Eu2Cu4GeSi3 (P4mm)

The starting structure is Materials Project mp-1225406.

VASP relaxed the atoms and the lattice in PBE+U, with PBE PAW potentials (Si, Cu, Ge_d, Eu), a 520 eV cutoff, Gaussian smearing of 0.1 eV, U = 6 eV on Eu f and 6×6×2 k-points along the computed cell's own vectors. The spins are collinear and spin–orbit coupling is left out, so no moment has an orbital part. An atom's moment is the part within a sphere round it, so the atoms' moments needn't add up to the cell's. In a test, a search of spin orders like the one below ended with antiparallel spins for three in four known antiferromagnets, and with parallel ones for seven in eight ferromagnets.

Computing times, on virtual CPUs of a shared Intel Xeon server
Method | k-points | Work | Runs | Total CPU time
PBE+U (VASP) | 6×6×2 | 1 cell of 20 atoms, relaxed | 10 | 49 h
A total includes any relaxation, mostly from another method's geometry, and further runs for band edges, spin states, other properties or references, whose cells and meshes can differ.

The PBE+U formation energy is against the pure elements, each relaxed by the same method, and has no fitted corrections. In a test on known compounds, such values lay typically 0.05 eV per atom from measured enthalpies, and over 0.18 in one case of ten. It doesn't show whether the crystal is stable against other compounds.

The crystal is tetragonal (P4mm). Its 20-atom cell in JSON:
{"lattice_angstrom": [[4.1734, 0.0, 0.0], [0.0, 4.1734, 0.0], [0.0, 0.0, 20.0593]], "species": ["Si", "Si", "Si", "Si", "Si", "Si", "Cu", "Cu", "Cu", "Cu", "Cu", "Cu", "Cu", "Cu", "Ge", "Ge", "Eu", "Eu", "Eu", "Eu"], "fractional": [[0.0, 0.0, 0.3107], [0.0, 0.0, 0.1902], [0.5, 0.5, 0.4359], [0.0, 0.0, 0.8107], [0.0, 0.0, 0.6902], [0.5, 0.5, 0.9359], [0.0, 0.5, 0.1281], [0.5, 0.0, 0.374], [0.5, 0.0, 0.1281], [0.0, 0.5, 0.374], [0.0, 0.5, 0.6281], [0.5, 0.0, 0.874], [0.5, 0.0, 0.6281], [0.0, 0.5, 0.874], [0.5, 0.5, 0.0595], [0.5, 0.5, 0.5595], [0.0, 0.0, 0.4987], [0.5, 0.5, 0.2508], [0.0, 0.0, 0.9987], [0.5, 0.5, 0.7508]]}

Spin moments in μB, in the same order of atoms:
PBE+U: −0.02 −0.02 −0.02 0.02 0.02 0.02 0.00 −0.01 0.00 −0.01 0.00 0.01 0.00 0.01 0.02 −0.02 6.67 6.66 −6.67 −6.66

Property | Method and value
Net spin moment of the 20-atom cell | PBE+U gives 0.00 μB
Formation energy | PBE+U gives −0.396 eV/atom
Volume | PBE+U gives 17.47 Å³ per atom

In PBE+U the state given has antiparallel spins that cancel, and no gap or one of under 0.1 eV. Its spins started with sizes of 7 μB on Eu. The cell was doubled to hold this order. The crystal was first relaxed from a start with parallel spins, and two other patterns of signs were then tried at that geometry. The lower lay 3 meV per atom of Eu below the first state, so it was relaxed in its turn and is the one given. The first had parallel spins, with a net moment of 27.82 μB for this cell. So small a difference leaves the true order open. The relaxation kept the symmetry of the atoms and their starting spins. Any distortions of under 0.02 Å were then averaged out.